Relaxed structures: InAlNSb

One point defect at a time was put into InAlNSb: In-on-Al antisite; In vacancy; Sb vacancy. The perfect cell has 28 atoms. Its lattice was held, and the atoms relaxed.

InAlNSb (R3m), relaxed in r2SCAN (VASP):
{"group": "R3m", "cell": {"a": 3.915, "c": 19.571}, "sites": [["Al", "3a", 0, 0, 0.9765], ["In", "3a", 0, 0, 0.5182], ["N", "3a", 0, 0, 0.8817], ["Sb", "3a", 0, 0, 0.3737]]}

A neutral In-on-Al antisite in InAlNSb (R3m), 28-atom cell, relaxed in r2SCAN (VASP):
{"group": "R3", "cell": {"a": 10.359, "c": 19.571}, "sites": [["Al", "9b", 0.0458, 0.8105, 0.6424], ["Al", "9b", 0.1417, 0.4296, 0.9755], ["In", "3a", 0, 0, 0.5177], ["In", "3a", 0, 0, 0.984], ["In", "9b", 0.0478, 0.8091, 0.1866], ["In", "9b", 0.1439, 0.4297, 0.5169], ["N", "3a", 0, 0, 0.8738], ["N", "9b", 0.0486, 0.81, 0.548], ["N", "9b", 0.1434, 0.4281, 0.881], ["Sb", "3a", 0, 0, 0.373], ["Sb", "9b", 0.0513, 0.7952, 0.044], ["Sb", "9b", 0.1405, 0.4289, 0.3728]]}

A neutral In-on-Al antisite in InAlNSb (R3m), 28-atom cell, relaxed in PBEsol (VASP):
{"group": "R3", "cell": {"a": 10.266, "c": 19.67}, "sites": [["Al", "9b", 0.0462, 0.8113, 0.6411], ["Al", "9b", 0.1413, 0.4295, 0.974], ["In", "3a", 0, 0, 0.5185], ["In", "3a", 0, 0, 0.9834], ["In", "9b", 0.0478, 0.809, 0.1872], ["In", "9b", 0.1439, 0.4296, 0.5179], ["N", "3a", 0, 0, 0.874], ["N", "9b", 0.0487, 0.8102, 0.547], ["N", "9b", 0.1431, 0.4279, 0.8798], ["Sb", "3a", 0, 0, 0.3743], ["Sb", "9b", 0.0514, 0.7937, 0.0451], ["Sb", "9b", 0.1406, 0.4284, 0.3744]]}

A neutral In vacancy in InAlNSb (R3m), 28-atom cell, relaxed in r2SCAN (VASP):
{"group": "R3", "cell": {"a": 10.359, "c": 19.571}, "sites": [["Al", "3a", 0, 0, 0.8316], ["Al", "9b", 0.0515, 0.8025, 0.4961], ["Al", "9b", 0.1518, 0.4453, 0.8321], ["In", "9b", 0.0366, 0.803, 0.0416], ["In", "9b", 0.1461, 0.4336, 0.3749], ["N", "3a", 0, 0, 0.7378], ["N", "9b", 0.0376, 0.6055, 0.0744], ["N", "9b", 0.1381, 0.433, 0.7384], ["Sb", "3a", 0, 0, 0.2468], ["Sb", "9b", 0.0584, 0.8167, 0.8996], ["Sb", "9b", 0.1453, 0.4312, 0.2288]]}

A neutral In vacancy in InAlNSb (R3m), 28-atom cell, relaxed in PBEsol (VASP):
{"group": "R3", "cell": {"a": 10.266, "c": 19.67}, "sites": [["Al", "3a", 0, 0, 0.8308], ["Al", "9b", 0.0504, 0.8017, 0.4957], ["Al", "9b", 0.1537, 0.4487, 0.8315], ["In", "9b", 0.0369, 0.8033, 0.0414], ["In", "9b", 0.1444, 0.4332, 0.3755], ["N", "3a", 0, 0, 0.737], ["N", "9b", 0.0399, 0.606, 0.0737], ["N", "9b", 0.1384, 0.4339, 0.7378], ["Sb", "3a", 0, 0, 0.2492], ["Sb", "9b", 0.06, 0.8172, 0.9001], ["Sb", "9b", 0.1441, 0.4312, 0.2301]]}

A neutral Sb vacancy in InAlNSb (R3m), 28-atom cell, relaxed in r2SCAN (VASP):
{"group": "R3", "cell": {"a": 10.359, "c": 19.571}, "sites": [["Al", "3a", 0, 0, 0.8366], ["Al", "9b", 0.0618, 0.8127, 0.5012], ["Al", "9b", 0.181, 0.0316, 0.1664], ["In", "3a", 0, 0, 0.3525], ["In", "9b", 0.0402, 0.801, 0.0409], ["In", "9b", 0.1407, 0.4311, 0.3774], ["N", "3a", 0, 0, 0.7415], ["N", "9b", 0.0579, 0.7927, 0.4084], ["N", "9b", 0.1453, 0.4363, 0.7402], ["Sb", "9b", 0.0727, 0.8149, 0.8977], ["Sb", "9b", 0.1401, 0.4114, 0.2302]]}

A neutral Sb vacancy in InAlNSb (R3m), 28-atom cell, relaxed in PBEsol (VASP):
{"group": "R3", "cell": {"a": 10.266, "c": 19.67}, "sites": [["Al", "3a", 0, 0, 0.8362], ["Al", "9b", 0.0605, 0.8152, 0.5002], ["Al", "9b", 0.1775, 0.0313, 0.1662], ["In", "3a", 0, 0, 0.3505], ["In", "9b", 0.0418, 0.8019, 0.0412], ["In", "9b", 0.1392, 0.4305, 0.3785], ["N", "3a", 0, 0, 0.7411], ["N", "9b", 0.0566, 0.7974, 0.4072], ["N", "9b", 0.1455, 0.4359, 0.7402], ["Sb", "9b", 0.0728, 0.8136, 0.8981], ["Sb", "9b", 0.1372, 0.4085, 0.2318]]}
